Relaxed structures: Pb2TiSnO6

In Pb2TiSnO6, every Ti atom was replaced by Zr, Nb or Hf. Each began in the structure of Pb2TiSnO6, and the atoms and the lattice relaxed within its symmetry.

Pb2ZrSnO6 (P4mm), unstable to distortion according to a learned potential, relaxed in PBEsol (VASP):
{"group": "P4mm", "cell": {"a": 4.121, "c": 8.294}, "sites": [["O", "1b", 0.5, 0.5, 0.014], ["O", "1b", 0.5, 0.5, 0.52], ["O", "2c", 0, 0.5, 0.2472], ["O", "2c", 0, 0.5, 0.7429], ["Pb", "1a", 0, 0, 0.06], ["Pb", "1a", 0, 0, 0.5634], ["Sn", "1b", 0.5, 0.5, 0.7743], ["Zr", "1b", 0.5, 0.5, 0.2784]]}

Pb2HfSnO6 (P4mm), unstable to distortion according to a learned potential, relaxed in PBEsol (VASP):
{"group": "P4mm", "cell": {"a": 4.105, "c": 8.237}, "sites": [["Hf", "1b", 0.5, 0.5, 0.2762], ["O", "1b", 0.5, 0.5, 0.0159], ["O", "1b", 0.5, 0.5, 0.518], ["O", "2c", 0, 0.5, 0.25], ["O", "2c", 0, 0.5, 0.7441], ["Pb", "1a", 0, 0, 0.0591], ["Pb", "1a", 0, 0, 0.5593], ["Sn", "1b", 0.5, 0.5, 0.7736]]}

Pb2HfSnO6 (P4mm), held on the lattice of Pb2TiSnO6, relaxed in PBEsol (VASP):
{"group": "P4mm", "cell": {"a": 3.993, "c": 8.174}, "sites": [["Hf", "1b", 0.5, 0.5, 0.28], ["O", "1b", 0.5, 0.5, 0.0184], ["O", "1b", 0.5, 0.5, 0.5212], ["O", "2c", 0, 0.5, 0.2488], ["O", "2c", 0, 0.5, 0.7454], ["Pb", "1a", 0, 0, 0.0517], ["Pb", "1a", 0, 0, 0.5532], ["Sn", "1b", 0.5, 0.5, 0.7773]]}
